Computed properties of NaFeH3 (P63/mmc)

The starting structure is a calculated one, made by putting other elements into a structure from the Materials Project or the Crystallography Open Database and relaxing it with the learned potential PET-OMat.

How was it computed?
PBEsol: plane-wave DFT (our DFT code), gave the structure
HSE06: hybrid DFT (our DFT code), at the PBEsol geometry
PET-OMat-S: machine-learned potential, relaxed for itself

Computing times, on virtual CPUs of a shared AMD EPYC server
Method | k-points | One run
PBEsol (our DFT code) | 7×7×7 | 21 s on 1 CPU
r2SCAN (VASP) | 7×7×7 | not given
r2SCAN-L (VASP) | 7×7×7 | not given
TASK (VASP) | 7×7×7 | not given
HSE06 (our DFT code) | 7×7×7 | 39 s on 6 CPUs
PET-OMat-S | n/a | under 1 s on 1 CPU
PBEsol+DMFT (w2dynamics) | 8×8×8 | not given
One run is the wall time to compute the 10-atom cell from scratch, at fixed geometry with those k-points, plus any analysis of its bands, orbitals and charges, which differs between methods. DMFT's k-points and times are for primitive cells, which can have fewer atoms, and one run covers its bands and all the iterations of its loop.

HSE06 tends to make a metal's bands too wide and its moments too large, so a GGA is often nearer to measurement. The density of states is a broadened average over interpolated bands, and can be 20% or more from the value at the Fermi level itself. Bulk NaFeH3 was computed with parallel spins. At its relaxed geometry under PBEsol, the lower of two antiparallel starts ends within 15 meV per magnetic atom, so the true order is left open. A review of the runs doubts the spin moment per atom, band gap, density of states and formation energy from HSE06 (our DFT code), as the run may have ended in a false, metastable or unconverged electronic or spin state.

Where are the atoms?
The crystal is hexagonal (P63/mmc). Its primitive cell in extended XYZ format, in Å:
10
Lattice="5.0224 0 0 -2.5112 4.3495 0 0 0 4.5375" pbc="T T T"
H 2.511 3.103 3.403
H 0 1.246 1.134
H -1.432 3.726 1.134
H 3.943 0.623 3.403
H 1.079 0.623 3.403
H 1.432 3.726 1.134
Na 0 2.9 3.403
Na 2.511 1.45 1.134
Fe 0 0 2.269
Fe 0 0 0

What does the calculation predict?
Property | PBEsol | HSE06 | PET-OMat-S
Formation energy (eV/atom) | −0.106 | n/a | −0.095
Spin moment per atom (μB) | 0.35 | 0.45 | n/a
Volume per atom (Å³) | 9.91 | n/a | 10.32
Bulk modulus (GPa) | 38 | n/a | 33
Density of states at E_F (states/eV per atom) | 0.46 | 0.18 | n/a
Shear modulus (GPa) | 20 | n/a | 17

It has no band gap in PBEsol, and the states at the Fermi level are mainly Fe d. It has none in HSE06 either. Dynamical mean-field theory (PBEsol+DMFT in w2dynamics; U = 6.6 eV and J = 0.82 eV on Fe d) describes the paramagnet at 600 K. Such results depend on U and J. The paramagnet is a bad metal, in which d electrons of Fe scatter too strongly to form quasiparticles, so it has no mass enhancement. It has unscreened d moments of up to 1.4 μB.

What is known of its stability?
At 0 K, PBEsol finds no imaginary vibration at the zone centre.